Relaxed structures: LaBiAl2O6

Biaxial strain was applied to LaBiAl2O6 in the (0001) plane. Positive strain is tensile. The atoms and the rest of the lattice relaxed, so that the only stress is the imposed one.

LaBiAl2O6 (R32), +1% biaxial strain in the (0001) plane, relaxed in PBEsol (GPAW):
{"group": "R32", "cell": {"a": 5.423, "c": 12.953}, "sites": [["Al", "6c", 0, 0, 0.2504], ["Bi", "3b", 0, 0, 0.5], ["La", "3a", 0, 0, 0], ["O", "9d", 0, 0.451, 0], ["O", "9e", 0, 0.5568, 0.5]]}

LaBiAl2O6 (R32), +2% biaxial strain in the (0001) plane, relaxed in PBEsol (GPAW):
{"group": "R32", "cell": {"a": 5.476, "c": 12.888}, "sites": [["Al", "6c", 0, 0, 0.2505], ["Bi", "3b", 0, 0, 0.5], ["La", "3a", 0, 0, 0], ["O", "9d", 0, 0.4483, 0], ["O", "9e", 0, 0.5591, 0.5]]}

LaBiAl2O6 (R32), +3% biaxial strain in the (0001) plane, relaxed in PBEsol (GPAW):
{"group": "R32", "cell": {"a": 5.53, "c": 12.828}, "sites": [["Al", "6c", 0, 0, 0.2507], ["Bi", "3b", 0, 0, 0.5], ["La", "3a", 0, 0, 0], ["O", "9d", 0, 0.4456, 0], ["O", "9e", 0, 0.5613, 0.5]]}

LaBiAl2O6 (R32), +3% biaxial strain in the (0001) plane, other dimensions held, relaxed in PBEsol (GPAW):
{"group": "R32", "cell": {"a": 5.53, "c": 13.02}, "sites": [["Al", "6c", 0, 0, 0.2507], ["Bi", "3b", 0, 0, 0.5], ["La", "3a", 0, 0, 0], ["O", "9d", 0, 0.4456, 0], ["O", "9e", 0, 0.5616, 0.5]]}
